Relaxed structures: WHfS2Se2

In WHfS2Se2, every Hf atom was replaced by Zr, Nb or Ta. Each began in the structure of WHfS2Se2, and the atoms and the lattice relaxed within its symmetry.

WZrS2Se2 (P3m1), relaxed in rev-vdW-DF2 (VASP):
{"group": "P3m1", "cell": {"a": 3.416, "c": 12.633}, "sites": [["S", "1a", 0, 0, 0.871], ["S", "1b", "1/3", "2/3", 0.3818], ["Se", "1a", 0, 0, 0.6226], ["Se", "1b", "1/3", "2/3", 0.1138], ["W", "1b", "1/3", "2/3", 0.7543], ["Zr", "1a", 0, 0, 0.2565]]}

WTaS2Se2 (P3m1), relaxed in rev-vdW-DF2 (VASP):
{"group": "P3m1", "cell": {"a": 3.31, "c": 12.609}, "sites": [["S", "1a", 0, 0, 0.8738], ["S", "1b", "1/3", "2/3", 0.3791], ["Se", "1a", 0, 0, 0.6194], ["Se", "1b", "1/3", "2/3", 0.1176], ["Ta", "1a", 0, 0, 0.2562], ["W", "1b", "1/3", "2/3", 0.7539]]}
